Relaxed structures: NiAl

In NiAl, every Al atom was replaced by Si or Ge. Each began in the structure of NiAl, and the atoms and the lattice relaxed within its symmetry.

NiAl (Pmmn), relaxed in r2SCAN (our DFT code):
{"group": "Pmmn", "origin": 2, "cell": {"a": 2.668, "b": 4.345, "c": 4.195}, "sites": [["Al", "2a", 0.25, 0.25, 0.1153], ["Ni", "2b", 0.25, 0.75, 0.3932]]}

NiAl (Pmmn), relaxed in PBEsol (our DFT code):
{"group": "Pmmn", "origin": 2, "cell": {"a": 2.67, "b": 4.353, "c": 4.18}, "sites": [["Al", "2a", 0.25, 0.25, 0.1162], ["Ni", "2b", 0.25, 0.75, 0.3928]]}

NiAl (Pmmn), relaxed in optB88-vdW (VASP):
{"group": "Pmmn", "origin": 2, "cell": {"a": 2.705, "b": 4.424, "c": 4.191}, "sites": [["Al", "2a", 0.25, 0.25, 0.1186], ["Ni", "2b", 0.25, 0.75, 0.3888]]}

NiAl (Pmmn), relaxed in BEEF-vdW (VASP):
{"group": "Pmmn", "origin": 2, "cell": {"a": 2.709, "b": 4.413, "c": 4.232}, "sites": [["Al", "2a", 0.25, 0.25, 0.1146], ["Ni", "2b", 0.25, 0.75, 0.3926]]}

NiAl (Pmmn), relaxed in r2SCAN+SOC (our DFT code):
{"group": "Pmmn", "origin": 2, "cell": {"a": 2.669, "b": 4.345, "c": 4.194}, "sites": [["Al", "2a", 0.25, 0.25, 0.1152], ["Ni", "2b", 0.25, 0.75, 0.3933]]}

NiAl (Pmmn), relaxed in HSE06 (our DFT code):
{"group": "Pmmn", "origin": 2, "cell": {"a": 2.678, "b": 4.397, "c": 4.158}, "sites": [["Al", "2a", 0.25, 0.25, 0.1245], ["Ni", "2b", 0.25, 0.75, 0.385]]}

NiAl (Pmmn), relaxed in LDA (SIESTA):
{"group": "Pmmn", "origin": 2, "cell": {"a": 2.64, "b": 4.293, "c": 4.126}, "sites": [["Al", "2a", 0.25, 0.25, 0.1159], ["Ni", "2b", 0.25, 0.75, 0.393]]}

NiSi (Pmmn), relaxed in r2SCAN (our DFT code):
{"group": "Pmmn", "origin": 2, "cell": {"a": 2.669, "b": 4.248, "c": 3.956}, "sites": [["Ni", "2b", 0.25, 0.75, 0.3743], ["Si", "2a", 0.25, 0.25, 0.1148]]}

NiSi (Pmmn), relaxed in PBEsol (our DFT code):
{"group": "Pmmn", "origin": 2, "cell": {"a": 2.672, "b": 4.251, "c": 3.955}, "sites": [["Ni", "2b", 0.25, 0.75, 0.3745], ["Si", "2a", 0.25, 0.25, 0.1171]]}

NiSi (Pmmn), relaxed in optB88-vdW (VASP):
{"group": "Pmmn", "origin": 2, "cell": {"a": 2.732, "b": 4.341, "c": 3.983}, "sites": [["Ni", "2b", 0.25, 0.75, 0.3686], ["Si", "2a", 0.25, 0.25, 0.1206]]}

NiSi (Pmmn), relaxed in r2SCAN+SOC (our DFT code):
{"group": "Pmmn", "origin": 2, "cell": {"a": 2.669, "b": 4.248, "c": 3.957}, "sites": [["Ni", "2b", 0.25, 0.75, 0.3744], ["Si", "2a", 0.25, 0.25, 0.1148]]}

NiSi (Pmmn), relaxed in HSE06 (our DFT code):
{"group": "Pmmn", "origin": 2, "cell": {"a": 2.685, "b": 4.27, "c": 3.925}, "sites": [["Ni", "2b", 0.25, 0.75, 0.3714], ["Si", "2a", 0.25, 0.25, 0.1151]]}

NiSi (Pmmn), relaxed in LDA (SIESTA):
{"group": "Pmmn", "origin": 2, "cell": {"a": 2.646, "b": 4.209, "c": 3.917}, "sites": [["Ni", "2b", 0.25, 0.75, 0.3749], ["Si", "2a", 0.25, 0.25, 0.1178]]}

NiGe (Pmmn), relaxed in r2SCAN (our DFT code):
{"group": "Pmmn", "origin": 2, "cell": {"a": 2.81, "b": 4.562, "c": 4.039}, "sites": [["Ge", "2a", 0.25, 0.25, 0.1292], ["Ni", "2b", 0.25, 0.75, 0.3685]]}

NiGe (Pmmn), relaxed in PBEsol (our DFT code):
{"group": "Pmmn", "origin": 2, "cell": {"a": 2.793, "b": 4.517, "c": 4.051}, "sites": [["Ge", "2a", 0.25, 0.25, 0.129], ["Ni", "2b", 0.25, 0.75, 0.3724]]}

NiGe (Pmmn), relaxed in optB88-vdW (VASP):
{"group": "Pmmn", "origin": 2, "cell": {"a": 2.86, "b": 4.621, "c": 4.08}, "sites": [["Ge", "2a", 0.25, 0.25, 0.1341], ["Ni", "2b", 0.25, 0.75, 0.3662]]}

NiGe (Pmmn), relaxed in BEEF-vdW (VASP):
{"group": "Pmmn", "origin": 2, "cell": {"a": 2.845, "b": 4.608, "c": 4.132}, "sites": [["Ge", "2a", 0.25, 0.25, 0.1292], ["Ni", "2b", 0.25, 0.75, 0.3719]]}

NiGe (Pmmn), relaxed in r2SCAN+SOC (our DFT code):
{"group": "Pmmn", "origin": 2, "cell": {"a": 2.81, "b": 4.562, "c": 4.039}, "sites": [["Ge", "2a", 0.25, 0.25, 0.1292], ["Ni", "2b", 0.25, 0.75, 0.3685]]}

NiGe (Pmmn), relaxed in HSE06 (our DFT code):
{"group": "Pmmn", "origin": 2, "cell": {"a": 2.809, "b": 4.57, "c": 4.011}, "sites": [["Ge", "2a", 0.25, 0.25, 0.1252], ["Ni", "2b", 0.25, 0.75, 0.3694]]}

NiGe (Pmmn), relaxed in LDA (SIESTA):
{"group": "Pmmn", "origin": 2, "cell": {"a": 2.766, "b": 4.48, "c": 4.023}, "sites": [["Ge", "2a", 0.25, 0.25, 0.1309], ["Ni", "2b", 0.25, 0.75, 0.372]]}

NiSi (Pmmn), held on the lattice of NiAl, relaxed in r2SCAN (our DFT code):
{"group": "Pmmn", "origin": 2, "cell": {"a": 2.668, "b": 4.345, "c": 4.195}, "sites": [["Ni", "2b", 0.25, 0.75, 0.3644], ["Si", "2a", 0.25, 0.25, 0.1223]]}

NiSi (Pmmn), held on the lattice of NiAl, relaxed in PBEsol (our DFT code):
{"group": "Pmmn", "origin": 2, "cell": {"a": 2.67, "b": 4.353, "c": 4.18}, "sites": [["Ni", "2b", 0.25, 0.75, 0.3663], ["Si", "2a", 0.25, 0.25, 0.125]]}

NiSi (Pmmn), held on the lattice of NiAl, relaxed in optB88-vdW (VASP):
{"group": "Pmmn", "origin": 2, "cell": {"a": 2.705, "b": 4.424, "c": 4.191}, "sites": [["Ni", "2b", 0.25, 0.75, 0.3611], ["Si", "2a", 0.25, 0.25, 0.1283]]}

NiSi (Pmmn), held on the lattice of NiAl, relaxed in r2SCAN+SOC (our DFT code):
{"group": "Pmmn", "origin": 2, "cell": {"a": 2.669, "b": 4.345, "c": 4.194}, "sites": [["Ni", "2b", 0.25, 0.75, 0.3644], ["Si", "2a", 0.25, 0.25, 0.1222]]}

NiSi (Pmmn), held on the lattice of NiAl, relaxed in HSE06 (our DFT code):
{"group": "Pmmn", "origin": 2, "cell": {"a": 2.678, "b": 4.397, "c": 4.158}, "sites": [["Ni", "2b", 0.25, 0.75, 0.3602], ["Si", "2a", 0.25, 0.25, 0.1227]]}

NiSi (Pmmn), held on the lattice of NiAl, relaxed in LDA (SIESTA):
{"group": "Pmmn", "origin": 2, "cell": {"a": 2.641, "b": 4.293, "c": 4.125}, "sites": [["Ni", "2b", 0.25, 0.75, 0.3675], ["Si", "2a", 0.25, 0.25, 0.1264]]}
